Relaxed structures: VSn2S6

In VSn2S6, every V atom was replaced by Nb, Ta or Pt. Each began in the structure of VSn2S6, and the atoms and the lattice relaxed within its symmetry.

NbSn2S6 (P-3m1), held on the lattice of VSn2S6, relaxed in PBE+D3(BJ) (GPAW):
{"group": "P-3m1", "cell": {"a": 3.548, "c": 16.962}, "sites": [["Nb", "1a", 0, 0, 0], ["S", "2d", "1/3", "2/3", 0.0854], ["S", "2d", "1/3", "2/3", 0.4181], ["S", "2d", "1/3", "2/3", 0.7603], ["Sn", "2c", 0, 0, 0.3289]]}
